Crystal record: SrPbZrVO6 (F-43m)

This crystal was modelled from SrCaZrVO6 (F-43m) by replacing Ca by Pb.

VASP relaxed the cell in r2SCAN, with PBE PAW potentials (O, V_sv, Sr_sv, Zr_sv, Pb_d), a 520 eV cutoff, Gaussian smearing of 0.1 eV. A copy was also relaxed with the machine-learned potential PET-OMat-S.

Computing times, on virtual CPUs of a shared Intel Xeon server
Method | k-points | One run
r2SCAN (VASP) | 8×8×8 | 5.8 min on 2 CPUs
TPSS (VASP) | 8×8×8 | 6.8 min on 2 CPUs
HSE06 (VASP) | 4×4×4 | 8.5 min on 16 CPUs
PET-OMat-S | n/a | under 1 s on 1 CPU
One run is the wall time to compute the 10-atom cell from scratch, at fixed geometry with those k-points, plus any analysis of its bands, orbitals and charges, which differs between methods.

A machine-learned potential finds that this structure, once disturbed, distorts and gains at least 13 meV per atom. r2SCAN tends to overstate a metal's moments. The density of states is a broadened average over interpolated bands, and can be 20% or more from the value at the Fermi level itself. The spins were started parallel, and another order may lie lower.

{"space_group": "F-43m (No. 216)", "abc_angstrom": [8.007, 8.007, 8.007], "angles": [90, 90, 90], "sites": [["O", "24f", 0, 0, 0.2597], ["Pb", "4d", 0.25, 0.25, 0.75], ["V", "4b", 0, 0, 0.5], ["Sr", "4c", 0.25, 0.25, 0.25], ["Zr", "4a", 0, 0, 0]]}

Method | Formation energy (eV/atom) | Spin moment per atom (μB) | Volume per atom (Å³) | Density of states at E_F (states/eV per atom)
r2SCAN | −2.866 | 0.10 | 12.83 | 0.34
PET-OMat-S | n/a | n/a | 13.26 | n/a

It has no band gap in r2SCAN, and the states at the Fermi level are mainly V d.

At 0 K, PET-OMat-S finds it unstable, with imaginary vibration at the zone centre (down to 120i cm⁻¹).